Relaxed structures: MgBr2

Sheets with different numbers of (0001) layers were taken from layered MgBr2, stacked as in the bulk. Each sheet stands free in vacuum, and its atoms and in-plane lattice relaxed.

A sheet of MgBr2 (P-3m1), 1 layer, relaxed in PBE+D3(BJ) (GPAW):
3
Lattice="3.8196 0 0 -1.9098 3.3079 0 0 0 16.0202" pbc="T T F"
Br 1.91 1.103 6.492
Mg 0 0 8.01
Br 0 2.205 9.528

A sheet of MgBr2 (P-3m1), 2 layers, relaxed in PBE+D3(BJ) (GPAW):
6
Lattice="3.8172 0 0 -1.9086 3.3058 0 0 0 22.2822" pbc="T T F"
Br 1.909 1.102 6.475
Mg 0 0 7.992
Br 0 2.204 9.506
Br 1.909 1.102 12.776
Mg 0 0 14.29
Br 0 2.204 15.807

A sheet of MgBr2 (P-3m1), 4 layers, relaxed in PBE+D3(BJ) (GPAW):
12
Lattice="3.817 0 0 -1.9085 3.3057 0 0 0 34.8062" pbc="T T F"
Br 1.909 1.102 6.484
Mg 0 0 8
Br 0 2.204 9.513
Br 1.909 1.102 12.765
Mg 0 0 14.275
Br 0 2.204 15.786
Br 1.909 1.102 19.021
Mg 0 0 20.531
Br 0 2.204 22.041
Br 1.909 1.102 25.293
Mg 0 0 26.806
Br 0 2.204 28.322
